Crystal record: KAgCrF6 (Imma)

The starting structure is that of CsCuCrF6 (Imma), with Cs replaced by K, and Cu replaced by Ag.

VASP relaxed the atoms and the lattice in PBE+U, with PBE PAW potentials (F, K_sv, Cr_pv, Ag), a 520 eV cutoff, Gaussian smearing of 0.05 eV, U = 3.7 eV on Cr d and 4×4×4 k-points along the computed cell's own vectors. r2SCAN was run once at that geometry, with no U, from the same starting spins. Its potential for Cr has the 3p shell in the core. The spins are collinear and spin–orbit coupling is left out, so no moment has an orbital part. An atom's moment is the part within a sphere round it, so the atoms' moments needn't add up to the cell's. In a test, such moments on V to Ni lay typically 0.2 to 0.4 μB from measured ordered moments. In a test, a search of spin orders like the one below ended with antiparallel spins for three in four known antiferromagnets, and with parallel ones for seven in eight ferromagnets.

Computing times, on virtual CPUs of a shared Intel Xeon server
Method | k-points | Work | Runs | Total CPU time
PBE+U (VASP) | 4×4×4 | 1 cell of 18 atoms, relaxed | 5 | 13 h
r2SCAN (VASP) | 4×4×4 | 1 cell of 18 atoms, fixed geometry | 1 | 8.1 h
A total includes any relaxation, mostly from another method's geometry, and further runs for band edges, spin states, other properties or references, whose cells and meshes can differ.

A machine-learned potential finds that the relaxed structure, once disturbed, distorts and gains about 7 meV per atom or more. The atoms moved far, or the cell changed much in shape, as it relaxed. So its bonds may not be those of the starting structure. In a metal, r2SCAN tends to overstate moments. The PBE+U formation energy is against the pure elements, each relaxed by the same method but with no U on Cr. It includes the fitted corrections of Wang et al. (2021) that the Materials Project uses: −0.462 eV for each F and −1.999 eV for each Cr. In a test on known compounds, such values lay typically 0.05 eV per atom from measured enthalpies, and over 0.18 in one case of ten. It doesn't show whether the crystal is stable against other compounds.

The crystal is orthorhombic, Imma (No. 74), with a = 7.195 Å, b = 7.473 Å, c = 10.532 Å. These and the sites are of the conventional cell, and the computed one has 18 atoms.

Element | Site | Position | Spin moment in PBE+U (μB) | Spin moment in r2SCAN (μB)
F | 4e | 0, 1/4, 0.5500 | −0.02 | −0.01
F | 4e | 0, 3/4, 0.1493 | −0.21 | −0.19
F | 16j | 0.3131, 0.0321, 0.1281 | −0.04 | −0.02
K | 4e | 0, 1/4, 0.1673 | 0.00 | 0.00
Cr | 4b | 0, 0, 1/2 | 2.83 | 2.71
Ag | 4d | 1/4, 1/4, 3/4 | −0.50 | −0.50

Net spin moment of the 18-atom cell: PBE+U gives 4.00 μB, r2SCAN gives 4.00 μB
Formation energy: PBE+U gives −2.544 eV/atom
Volume: PBE+U gives 15.73 Å³ per atom

In PBE+U the state given has antiparallel spins that don't cancel, and no gap or one of under 0.1 eV. Its spins started with sizes of 4 μB on Cr. The crystal was first relaxed from a start with parallel spins, and one other pattern of signs was then tried at that geometry. The first state is the one given. The other had antiparallel spins that cancel, and lay 51 meV per atom of Cr above it. An order that wasn't tried may lie lower. The relaxation kept the symmetry of the atoms and their starting spins. Any distortions of under 0.02 Å were then averaged out.